V2Se3Te (P3m1)

This crystal was built from Ta2Se3Te (P3m1; itself made from TaSe2 by substitution) by replacing Ta by V.

We optimised the atoms and lattice with plane-wave PBE+D3(BJ) in VASP, keeping the symmetry.

Computing times, on virtual CPUs of a shared server
Method | k-points | One run
PBE+D3(BJ) (VASP) | 11×11×2 | 5.4 min on 8 CPUs
One run is the wall time to compute the 12-atom cell from scratch, at fixed geometry with those k-points, plus any analysis of its bands, orbitals and charges, which differs between methods.

The density of states is a broadened average over interpolated bands, and can be 20% or more from the value at the Fermi level itself. The spins were started parallel, and another order may lie lower.

Property | PBE+D3(BJ)
Formation energy (eV/atom) | −0.587
Spin moment per atom (μB) | 0.23
Volume per atom (Å³) | 19.97
Density of states within 0.4 eV of E_F (states/eV per atom) | 0.62

It has no band gap in PBE+D3(BJ), and the states at the Fermi level are mainly V d.

data_V2Se3Te
_symmetry_space_group_name_H-M 'P3m1'
_symmetry_Int_Tables_number 156
_cell_length_a 3.369
_cell_length_b 3.369
_cell_length_c 24.389
_cell_angle_alpha 90
_cell_angle_beta 90
_cell_angle_gamma 120
loop_
_atom_site_label
_atom_site_fract_x
_atom_site_fract_y
_atom_site_fract_z
Se1 0.3333 0.6667 0.4271
Se2 0.3333 0.6667 0.0746
Se3 0.6667 0.3333 0.5541
Se4 0.6667 0.3333 0.3143
Se5 0.3333 0.6667 0.8165
Se6 0.6667 0.3333 0.1867
Te1 0.6667 0.3333 0.9378
Te2 0.3333 0.6667 0.6794
V1 0 0 0.0132
V2 0 0 0.4906
V3 0 0 0.7551
V4 0 0 0.2506